Relaxed structures: KNa3In2Al2

In KNa3In2Al2, one In atom in 8 (site 2 of 2) was replaced by Sn, Tl or Pb. All runs used one cell of 32 atoms, in which the atoms and the lattice relaxed.

Sn substituting for In (site 2 of 2) in KNa3In2Al2 (P-4m2), 1 in 8, relaxed in PBEsol (VASP):
{"group": "I-4m2", "cell": {"a": 10.263, "c": 14.649}, "sites": [["Al", "8i", 0, 0.2465, 0.8828], ["Al", "8i", 0, 0.2504, 0.3796], ["In", "2c", 0, 0.5, 0.25], ["In", "4e", 0, 0, 0.2499], ["In", "8g", 0.2498, 0.2498, 0.5], ["K", "8h", 0.2486, 0.2514, 0.75], ["Na", "2a", 0, 0, 0], ["Na", "2b", 0, 0, 0.5], ["Na", "4f", 0, 0.5, 0.0003], ["Na", "8i", 0, 0.2479, 0.6198], ["Na", "8i", 0, 0.2512, 0.1221], ["Sn", "2d", 0, 0.5, 0.75]]}

Tl substituting for In (site 2 of 2) in KNa3In2Al2 (P-4m2), 1 in 8, relaxed in PBEsol (VASP):
{"group": "I-4m2", "cell": {"a": 10.273, "c": 14.646}, "sites": [["Al", "8i", 0, 0.2477, 0.8818], ["Al", "8i", 0, 0.2503, 0.3803], ["In", "2c", 0, 0.5, 0.25], ["In", "4e", 0, 0, 0.2495], ["In", "8g", 0.2496, 0.2496, 0], ["K", "8h", 0.2494, 0.2506, 0.75], ["Na", "2a", 0, 0, 0], ["Na", "2b", 0, 0, 0.5], ["Na", "4f", 0, 0.5, 0.5002], ["Na", "8i", 0, 0.2503, 0.1214], ["Na", "8i", 0, 0.2509, 0.6213], ["Tl", "2d", 0, 0.5, 0.75]]}

Pb substituting for In (site 2 of 2) in KNa3In2Al2 (P-4m2), 1 in 8, relaxed in PBEsol (VASP):
{"group": "I-4m2", "cell": {"a": 10.285, "c": 14.698}, "sites": [["Al", "8i", 0, 0.2438, 0.884], ["Al", "8i", 0, 0.2509, 0.3797], ["In", "2c", 0, 0.5, 0.25], ["In", "4e", 0, 0, 0.2488], ["In", "8g", 0.2493, 0.2493, 0], ["K", "8h", 0.2487, 0.2513, 0.75], ["Na", "2a", 0, 0, 0], ["Na", "2b", 0, 0, 0.5], ["Na", "4f", 0, 0.5, 0.5005], ["Na", "8i", 0, 0.2462, 0.619], ["Na", "8i", 0, 0.2517, 0.122], ["Pb", "2d", 0, 0.5, 0.75]]}
